ScAlTaNbO8 (Cm)

ScAlTaNbO8 was modelled from Al2TaNbO8 (Cm; itself made from AlTaO4 by substitution) by replacing 50% of the Al by Sc in an ordered pattern.

How was it computed?
The geometry is from PBEsol (VASP, 520 eV cutoff) under symmetry constraints. Single-point runs followed with the hybrid HSE06 (VASP). Values from the machine-learned potential MACE-MPA-0+D3(BJ) follow a separate relaxation.

Computing times, on virtual CPUs of a shared server
Method | k-points | One run
PBEsol (VASP) | 7×7×4 | 6.1 min on 2 CPUs
HSE06 (VASP) | 4×4×2 | 11 min on 16 CPUs
MACE-MPA-0+D3(BJ) | n/a | under 1 s on 1 CPU
One run is the wall time to compute the 12-atom cell from scratch, at fixed geometry with those k-points, plus any analysis of its bands, orbitals and charges, which differs between methods.

Where are the atoms?
data_ScAlTaNbO8
_symmetry_space_group_name_H-M 'Cm'
_symmetry_Int_Tables_number 8
_cell_length_a 12.521
_cell_length_b 3.844
_cell_length_c 6.638
_cell_angle_alpha 90
_cell_angle_beta 107.16
_cell_angle_gamma 90
loop_
_atom_site_label
_atom_site_fract_x
_atom_site_fract_y
_atom_site_fract_z
O1 0.6411 0 0.1946
O2 0.3685 0 0.7909
O3 0.051 0 0.8679
O4 0.9422 0 0.1383
O5 0.8564 0 0.4817
O6 0.1316 0 0.5002
O7 0.7511 0 0.8712
O8 0.2624 0 0.1586
Sc1 0.1995 0 0.8139
Al1 0.8011 0 0.1943
Nb1 0.1013 0 0.2189
Ta1 0.8937 0 0.7695

What is known of its stability?
At 0 K, MACE-MPA-0+D3(BJ) finds no imaginary vibration at the zone centre. Its PBEsol energy of mixing from Al2TaNbO8 and Sc2TaNbO8 in the Cm structure is +31 meV/atom.

What does the calculation predict?
Property | PBEsol | HSE06 | MACE-MPA-0+D3(BJ)
Band gap (eV) | 3.36 | 4.92 | n/a
Formation energy (eV/atom) | −3.078 | n/a | −3.143
Volume per atom (Å³) | 12.72 | n/a | 13.02
Bulk modulus (GPa) | n/a | n/a | 167

In PBEsol the gap is indirect; the valence edge is mainly O p; the conduction edge is mainly Nb d and Ta d. mBJ in the program VASP has no result, as it failed a test of convergence.